Crystal record: Mn7In2O6 (C2/m)

Mn7In2O6 was built from Ti7Ga2O6 (C2/m) by replacing Ti by Mn, then replacing Ga by In.

Method
We optimised the atoms and lattice with plane-wave r2SCAN, keeping the symmetry. For comparison we relaxed it with PBEsol and the machine-learned potential PET-OMat-S.

Computing times, on virtual CPUs of a shared Intel Xeon server
Method | k-points | One run
r2SCAN | 10×5×10 | 2.9 min on 8 CPUs
PBEsol | 10×5×10 | 2.1 min on 4 CPUs
r2SCAN+rVV10 | 10×5×10 | 2.5 min on 6 CPUs
PET-OMat-S | n/a | 1 s on 1 CPU
PBEsol+DMFT (w2dynamics) | 12×4×12 | not given
One run is the wall time to compute the 15-atom cell from scratch, at fixed geometry with those k-points, plus any analysis of its bands, orbitals and charges, which differs between methods. DMFT's k-points and times are for primitive cells, which can have fewer atoms, and one run covers its bands and all the iterations of its loop.

r2SCAN tends to overstate a metal's moments. The formation energy's elemental references include antiferromagnetic fcc Mn. Bulk Mn7In2O6 was computed with parallel spins. At its relaxed geometry under PBEsol, the lower of two antiparallel starts ends within 15 meV per magnetic atom, so the true order is left open. That test may not hold for r2SCAN, which finds much larger moments.

Structure
{"space_group": "C2/m (No. 12)", "abc_angstrom": [17.889, 3.1, 7.742], "angles": [90, 105.32, 90], "sites": [["O", "4i", 0.2415, 0, 0.1478], ["O", "4i", 0.3148, 0, 0.5283], ["O", "4i", 0.5767, 0, 0.0806], ["Mn", "2a", 0, 0, 0], ["Mn", "4i", 0.2226, 0, 0.6461], ["Mn", "4i", 0.3283, 0, 0.0145], ["Mn", "4i", 0.5778, 0, 0.3437], ["In", "4i", 0.0605, 0, 0.6773]]}

Properties
Property | Method and value
Formation energy (eV/atom) | r2SCAN gives −1.391, PBEsol gives −0.973
Spin moment per atom (μB) | r2SCAN gives 2.07, PBEsol gives 1.60
Volume per atom (Å³) | r2SCAN gives 13.80, PBEsol gives 11.98, PET-OMat-S gives 15.47
Bulk modulus (GPa) | PET-OMat-S gives 61

It has no band gap in r2SCAN. Dynamical mean-field theory (PBEsol+DMFT in w2dynamics; U = 6.8 eV and J = 0.76 eV on Mn d; a static U of 8 eV on O p) describes the paramagnet at 600 K. Such results depend on U and J, and some true Mott insulators stay metals. The paramagnet is a bad metal, in which d electrons of Mn scatter too strongly to form quasiparticles, so it has no mass enhancement. It has unscreened d moments of up to 4.7 μB. These are doubtful, since the loop parted the Mn sites' d counts by 0.4 electrons, which may be an artefact of its fixed density.

Stability
At 0 K, PET-OMat-S finds a vibration that is very soft or unstable.